Trigonal Ti3MoS2Se6 from first principles

Ti3MoS2Se6 was derived from W3MoS2Se6 (P3m1; itself made from WSe2 by substitution) by replacing W by Ti.

Structure relaxed by rev-vdW-DF2 in the program VASP. Also run on that structure: rSCAN (GPAW).

Computing times, on virtual CPUs of a shared server
Method | k-points | One run
rev-vdW-DF2 (VASP) | 10×10×1 | not given
rSCAN (GPAW) | 10×10×1 | 4.2 min on 4 CPUs
One run is the wall time to compute the 12-atom cell from scratch, at fixed geometry with those k-points, plus any analysis of its bands, orbitals and charges, which differs between methods.

The density of states is a broadened average over interpolated bands, and can be 20% or more from the value at the Fermi level itself. The formation energy's elemental references include the S8 molecule.

data_Ti3MoS2Se6
_symmetry_space_group_name_H-M 'P3m1'
_symmetry_Int_Tables_number 156
_cell_length_a 3.39
_cell_length_b 3.39
_cell_length_c 25.087
_cell_angle_alpha 90
_cell_angle_beta 90
_cell_angle_gamma 120
loop_
_atom_site_label
_atom_site_fract_x
_atom_site_fract_y
_atom_site_fract_z
S1 0.3333 0.6667 0.9359
S2 0.6667 0.3333 0.5628
Se1 0.3333 0.6667 0.4427
Se2 0.6667 0.3333 0.1882
Se3 0.3333 0.6667 0.3122
Se4 0.6667 0.3333 0.0576
Se5 0.6667 0.3333 0.688
Se6 0.3333 0.6667 0.8116
Mo1 0.3333 0.6667 0.6215
Ti1 0.6667 0.3333 0.3773
Ti2 0.3333 0.6667 0.1228
Ti3 0.6667 0.3333 0.8794

Method | Formation energy (eV/atom) | Volume per atom (Å³) | Density of states within 0.4 eV of E_F (states/eV per atom)
rev-vdW-DF2 | −0.999 | 20.80 | 0.34
rSCAN | n/a | n/a | 0.21

It has no band gap in rev-vdW-DF2, and the states at the Fermi level are mainly Ti d and Se p.